Relaxed structures: Y8GeSe3S3

One point defect at a time was put into Y8GeSe3S3: Y vacancy (5-fold site); S interstitial. The perfect cell has 30 atoms. Its lattice was held, and the atoms relaxed.

A neutral Y vacancy (5-fold site) in Y8GeSe3S3 (R-3m), 30-atom cell, relaxed in r2SCAN:
29
Lattice="-7.9612 0 0 -3.9806 6.8946 0 3.9806 2.2982 -13.1718" pbc="T T T"
S -5.965 5.778 -13.165
S -4.006 9.171 -13.165
Y 0.021 4.584 -11.677
Y -3.989 4.6 -11.638
Y -5.964 8.04 -11.581
Y -1.998 8.049 -11.638
Se 1.992 3.446 -9.885
Se -1.984 3.462 -9.882
Se -0.01 6.881 -9.882
Y 0.003 2.268 -8.153
Y -5.944 5.758 -8.153
Y -2.031 5.769 -8.155
Y -3.978 2.297 -8.116
S -1.988 1.148 -6.582
S -5.971 1.152 -6.576
S -3.983 4.595 -6.576
Ge -0.001 4.597 -6.589
Y -5.943 3.431 -4.98
Y -1.996 3.42 -5.012
Y -7.94 6.914 -5.012
Y -3.986 6.898 -5.032
Se -0.033 2.28 -3.275
Se -9.938 5.738 -3.293
Se -5.972 5.783 -3.275
Y -5.966 1.147 -1.567
Y -3.976 4.593 -1.567
Y -7.938 4.583 -1.538
Ge -0.015 0.009 -0.023
S -5.953 3.437 -0.019

A neutral Y vacancy (5-fold site) in Y8GeSe3S3 (R-3m), 30-atom cell, relaxed in PBEsol:
29
Lattice="-7.8588 0 0 -3.9294 6.8059 0 3.9294 2.2686 -13.0093" pbc="T T T"
Y 0.019 4.526 -11.53
Y -3.938 4.56 -11.483
Y -5.893 7.939 -11.456
Y -1.989 7.936 -11.483
Se -1.958 3.414 -9.762
Se 1.969 3.401 -9.762
Se -0.006 6.795 -9.762
Y 0.006 2.229 -8.06
Y -5.857 5.686 -8.06
Y -2.005 5.695 -8.055
Y -3.925 2.266 -8.015
S -5.892 1.14 -6.49
Ge -7.855 4.535 -6.506
S -3.933 4.533 -6.49
S -5.887 7.936 -6.505
Y -3.931 6.807 -4.971
Y -5.867 3.388 -4.905
Y -1.975 3.368 -4.944
Y -7.834 6.833 -4.944
Se -9.808 5.663 -3.253
Se -0.052 2.235 -3.216
Se -5.891 5.734 -3.216
Y -5.871 1.142 -1.555
Y -3.924 4.514 -1.555
Y -7.833 4.522 -1.522
Ge -0.044 0.025 -0.047
S -9.816 3.42 -0.007
S -5.878 3.394 -0.012
S -7.87 6.791 -0.007

A neutral S interstitial in Y8GeSe3S3 (R-3m), 30-atom cell, relaxed in r2SCAN:
{"group": "R-3m", "cell": {"a": 7.961, "c": 39.515}, "sites": [["Ge", "6c", 0, 0, 0.2509], ["S", "3b", 0, 0, 0.5], ["S", "18h", 0.0028, 0.5014, 0.25], ["Se", "9d", 0, 0.5, 0.5], ["Se", "9e", 0, 0.5, 0], ["Y", "6c", 0, 0, 0.1202], ["Y", "6c", 0, 0, 0.3779], ["Y", "18h", 0.0041, 0.5021, 0.1225], ["Y", "18h", 0.0073, 0.5036, 0.623]]}

A neutral S interstitial in Y8GeSe3S3 (R-3m), 30-atom cell, relaxed in PBEsol:
{"group": "R-3m", "cell": {"a": 7.859, "c": 39.028}, "sites": [["Ge", "6c", 0, 0, 0.2492], ["S", "3a", 0, 0, 0], ["S", "18h", 0.0011, 0.5006, 0.7501], ["Se", "9d", 0, 0.5, 0.5], ["Se", "9e", 0, 0.5, 0], ["Y", "6c", 0, 0, 0.122], ["Y", "6c", 0, 0, 0.3793], ["Y", "18h", 0.0072, 0.5036, 0.1232], ["Y", "18h", 0.0073, 0.5037, 0.6229]]}
